Relaxed structures: CsAgCl2

In CsAgCl2, every Ag atom was replaced by Na, K, Cu or In. Each began in the structure of CsAgCl2, and the atoms and the lattice relaxed within its symmetry.

CsInCl2 (Cmcm), held on the lattice of CsAgCl2, relaxed in PBE (VASP):
{"group": "Cmcm", "cell": {"a": 4.472, "b": 19.51, "c": 5.778}, "sites": [["Cl", "4c", 0, 0.0606, 0.75], ["Cl", "4c", 0, 0.1876, 0.25], ["Cs", "4c", 0, 0.4337, 0.75], ["In", "4c", 0, 0.2042, 0.75]]}
